Relaxed structures: Ni3CuAl4

A uniaxial stress strained Ni3CuAl4 along [001]. Positive strain is tensile. The atoms and the rest of the lattice relaxed, so that the only stress is the imposed one.

Ni3CuAl4 (P4/mmm), -1.5% uniaxial strain along [001], relaxed in PBEsol (VASP):
{"group": "P4/mmm", "cell": {"a": 4.085, "c": 5.725}, "sites": [["Al", "4i", 0, 0.5, 0.255], ["Cu", "1a", 0, 0, 0], ["Ni", "1b", 0, 0, 0.5], ["Ni", "1c", 0.5, 0.5, 0], ["Ni", "1d", 0.5, 0.5, 0.5]]}

Ni3CuAl4 (P4/mmm), +1.5% uniaxial strain along [001], relaxed in PBEsol (VASP):
{"group": "P4/mmm", "cell": {"a": 4.042, "c": 5.9}, "sites": [["Al", "4i", 0, 0.5, 0.2556], ["Cu", "1a", 0, 0, 0], ["Ni", "1b", 0, 0, 0.5], ["Ni", "1c", 0.5, 0.5, 0], ["Ni", "1d", 0.5, 0.5, 0.5]]}

Ni3CuAl4 (P4/mmm), +3% uniaxial strain along [001], relaxed in PBEsol (VASP):
{"group": "P4/mmm", "cell": {"a": 4.018, "c": 5.987}, "sites": [["Al", "4i", 0, 0.5, 0.2559], ["Cu", "1a", 0, 0, 0], ["Ni", "1b", 0, 0, 0.5], ["Ni", "1c", 0.5, 0.5, 0], ["Ni", "1d", 0.5, 0.5, 0.5]]}

Ni3CuAl4 (P4/mmm), +3% uniaxial strain along [001], other dimensions held, relaxed in PBEsol (VASP):
{"group": "P4/mmm", "cell": {"a": 4.062, "c": 5.987}, "sites": [["Al", "4i", 0, 0.5, 0.2561], ["Cu", "1a", 0, 0, 0], ["Ni", "1b", 0, 0, 0.5], ["Ni", "1c", 0.5, 0.5, 0], ["Ni", "1d", 0.5, 0.5, 0.5]]}
